Computed properties of Ag8In (I4/mmm)

Ag8In was built from Mg8In (I4/mmm) by replacing Mg by Ag.

VASP relaxed the cell in r2SCAN, with PBE PAW potentials (Ag, In_d), a 450 eV cutoff, Gaussian smearing of 0.1 eV. A copy was also relaxed with PBEsol (VASP) and the machine-learned potential PET-OMat-S.

Computing times, on virtual CPUs of a shared Intel Xeon server
Method | k-points | One run
r2SCAN (VASP) | 7×7×7 | not given
r2SCAN (GPAW) | 7×7×7 | 3.4 min on 8 CPUs
PBEsol (VASP) | 7×7×7 | not given
LAK (VASP) | 7×7×7 | not given
mBEEF (VASP) | 7×7×7 | not given
PET-OMat-S | n/a | under 1 s on 1 CPU
One run is the wall time to compute the 9-atom cell from scratch, at fixed geometry with those k-points, plus any analysis of its bands, orbitals and charges, which differs between methods.

The density of states is a broadened average over interpolated bands, and can be 20% or more from the value at the Fermi level itself.

data_Ag8In
_symmetry_space_group_name_H-M 'I4/mmm'
_symmetry_Int_Tables_number 139
_cell_length_a 8.779
_cell_length_b 8.779
_cell_length_c 4.15
_cell_angle_alpha 90
_cell_angle_beta 90
_cell_angle_gamma 90
loop_
_atom_site_label
_atom_site_fract_x
_atom_site_fract_y
_atom_site_fract_z
Ag1 0.3315 0.3315 0
Ag2 0 0.3357 0
In1 0 0 0

Property | r2SCAN | PBEsol | PET-OMat-S
Formation energy (eV/atom) | −0.022 | −0.031 | −0.036
Volume per atom (Å³) | 17.77 | 17.10 | 18.31
Bulk modulus (GPa) | n/a | 113 | 86
Density of states at E_F (states/eV per atom) | 0.27 | 0.27 | n/a
Highest phonon at Γ (cm⁻¹) | n/a | 152 | 135

It has no band gap in r2SCAN, and the states at the Fermi level are mainly Ag d, Ag p and Ag s.

At 0 K, PBEsol finds no imaginary vibration at the zone centre.